Relaxed structures: In6N3PAs2

The N and P atoms of In6N3PAs2 were arranged in different patterns on the sites that they share. All patterns used one cell of 24 atoms with 8 of these sites, and the atoms and the lattice relaxed.

In6N3PAs2 (P3m1), P3m1 order with 33% unlike pairs, relaxed in r2SCAN (VASP):
{"group": "P3m1", "cell": {"a": 3.872, "c": 19.532}, "sites": [["As", "1a", 0, 0, 0.2098], ["As", "1a", 0, 0, 0.5473], ["In", "1a", 0, 0, 0.0071], ["In", "1a", 0, 0, 0.3454], ["In", "1a", 0, 0, 0.6836], ["In", "1b", "1/3", "2/3", 0.1476], ["In", "1b", "1/3", "2/3", 0.4853], ["In", "1b", "1/3", "2/3", 0.8235], ["N", "1b", "1/3", "2/3", 0.037], ["N", "1b", "1/3", "2/3", 0.3743], ["N", "1b", "1/3", "2/3", 0.7117], ["P", "1a", 0, 0, 0.8764]]}

In6N3PAs2 (P3m1), P3m1 order with 33% unlike pairs, relaxed in PBEsol (VASP):
{"group": "P3m1", "cell": {"a": 3.847, "c": 19.54}, "sites": [["As", "1a", 0, 0, 0.2102], ["As", "1a", 0, 0, 0.5481], ["In", "1a", 0, 0, 0.0069], ["In", "1a", 0, 0, 0.346], ["In", "1a", 0, 0, 0.6845], ["In", "1c", "2/3", "1/3", 0.1465], ["In", "1c", "2/3", "1/3", 0.4847], ["In", "1c", "2/3", "1/3", 0.8232], ["N", "1c", "2/3", "1/3", 0.0365], ["N", "1c", "2/3", "1/3", 0.3741], ["N", "1c", "2/3", "1/3", 0.7117], ["P", "1a", 0, 0, 0.8767]]}

In6N3PAs2 (P3m1), P3m1 order with 17% unlike pairs, relaxed in PBEsol (VASP):
{"group": "P3m1", "cell": {"a": 3.86, "c": 38.752}, "sites": [["As", "1c", "2/3", "1/3", 0.2189], ["As", "1c", "2/3", "1/3", 0.389], ["As", "1c", "2/3", "1/3", 0.7221], ["As", "1c", "2/3", "1/3", 0.9123], ["In", "1a", 0, 0, 0.0812], ["In", "1a", 0, 0, 0.2507], ["In", "1a", 0, 0, 0.4208], ["In", "1a", 0, 0, 0.5835], ["In", "1a", 0, 0, 0.7534], ["In", "1a", 0, 0, 0.9436], ["In", "1c", "2/3", "1/3", 0.0129], ["In", "1c", "2/3", "1/3", 0.1498], ["In", "1c", "2/3", "1/3", 0.3205], ["In", "1c", "2/3", "1/3", 0.491], ["In", "1c", "2/3", "1/3", 0.6532], ["In", "1c", "2/3", "1/3", 0.8453], ["N", "1a", 0, 0, 0.1371], ["N", "1a", 0, 0, 0.3065], ["N", "1a", 0, 0, 0.4764], ["N", "1a", 0, 0, 0.6397], ["N", "1a", 0, 0, 0.9994], ["N", "1c", "2/3", "1/3", 0.0688], ["P", "1a", 0, 0, 0.8183], ["P", "1c", "2/3", "1/3", 0.5568]]}

In6N3PAs2 (P3m1), P3m1 order with 8% unlike pairs, relaxed in r2SCAN (VASP):
{"group": "P3m1", "cell": {"a": 3.886, "c": 38.704}, "sites": [["As", "1c", "2/3", "1/3", 0.2157], ["As", "1c", "2/3", "1/3", 0.3857], ["As", "1c", "2/3", "1/3", 0.7395], ["As", "1c", "2/3", "1/3", 0.9092], ["In", "1a", 0, 0, 0.0777], ["In", "1a", 0, 0, 0.2468], ["In", "1a", 0, 0, 0.4168], ["In", "1a", 0, 0, 0.5799], ["In", "1a", 0, 0, 0.7703], ["In", "1a", 0, 0, 0.9399], ["In", "1c", "2/3", "1/3", 0.0095], ["In", "1c", "2/3", "1/3", 0.1464], ["In", "1c", "2/3", "1/3", 0.3172], ["In", "1c", "2/3", "1/3", 0.4875], ["In", "1c", "2/3", "1/3", 0.6721], ["In", "1c", "2/3", "1/3", 0.8408], ["N", "1a", 0, 0, 0.1337], ["N", "1a", 0, 0, 0.3029], ["N", "1a", 0, 0, 0.4726], ["N", "1a", 0, 0, 0.8262], ["N", "1a", 0, 0, 0.9962], ["N", "1c", "2/3", "1/3", 0.0655], ["P", "1a", 0, 0, 0.6456], ["P", "1c", "2/3", "1/3", 0.5535]]}

In6N3PAs2 (P3m1), P3m1 order with 8% unlike pairs, relaxed in PBEsol (VASP):
{"group": "P3m1", "cell": {"a": 3.859, "c": 38.768}, "sites": [["As", "1c", "2/3", "1/3", 0.2154], ["As", "1c", "2/3", "1/3", 0.3854], ["As", "1c", "2/3", "1/3", 0.739], ["As", "1c", "2/3", "1/3", 0.909], ["In", "1a", 0, 0, 0.0778], ["In", "1a", 0, 0, 0.2472], ["In", "1a", 0, 0, 0.4172], ["In", "1a", 0, 0, 0.5798], ["In", "1a", 0, 0, 0.7707], ["In", "1a", 0, 0, 0.9408], ["In", "1c", "2/3", "1/3", 0.0098], ["In", "1c", "2/3", "1/3", 0.1462], ["In", "1c", "2/3", "1/3", 0.3169], ["In", "1c", "2/3", "1/3", 0.4873], ["In", "1c", "2/3", "1/3", 0.6719], ["In", "1c", "2/3", "1/3", 0.8403], ["N", "1a", 0, 0, 0.1338], ["N", "1a", 0, 0, 0.303], ["N", "1a", 0, 0, 0.4727], ["N", "1a", 0, 0, 0.8262], ["N", "1a", 0, 0, 0.9967], ["N", "1c", "2/3", "1/3", 0.0657], ["P", "1a", 0, 0, 0.6451], ["P", "1c", "2/3", "1/3", 0.5532]]}

In6N3PAs2 (P3m1), P3m1 order with 0% unlike pairs, relaxed in r2SCAN (VASP):
{"group": "P3m1", "cell": {"a": 3.901, "c": 19.164}, "sites": [["As", "1b", "1/3", "2/3", 0.1865], ["As", "1b", "1/3", "2/3", 0.5695], ["In", "1b", "1/3", "2/3", 0.3227], ["In", "1b", "1/3", "2/3", 0.7094], ["In", "1b", "1/3", "2/3", 0.9851], ["In", "1c", "2/3", "1/3", 0.1255], ["In", "1c", "2/3", "1/3", 0.508], ["In", "1c", "2/3", "1/3", 0.8477], ["N", "1b", "1/3", "2/3", 0.872], ["N", "1c", "2/3", "1/3", 0.0117], ["N", "1c", "2/3", "1/3", 0.7348], ["P", "1c", "2/3", "1/3", 0.376]]}

In6N3PAs2 (P3m1), P3m1 order with 0% unlike pairs, relaxed in PBEsol (VASP):
{"group": "P3m1", "cell": {"a": 3.874, "c": 19.181}, "sites": [["As", "1c", "2/3", "1/3", 0.4297], ["As", "1c", "2/3", "1/3", 0.8132], ["In", "1a", 0, 0, 0.1521], ["In", "1a", 0, 0, 0.4925], ["In", "1a", 0, 0, 0.8758], ["In", "1c", "2/3", "1/3", 0.0151], ["In", "1c", "2/3", "1/3", 0.2898], ["In", "1c", "2/3", "1/3", 0.6776], ["N", "1a", 0, 0, 0.265], ["N", "1a", 0, 0, 0.9886], ["N", "1c", "2/3", "1/3", 0.1281], ["P", "1a", 0, 0, 0.6237]]}
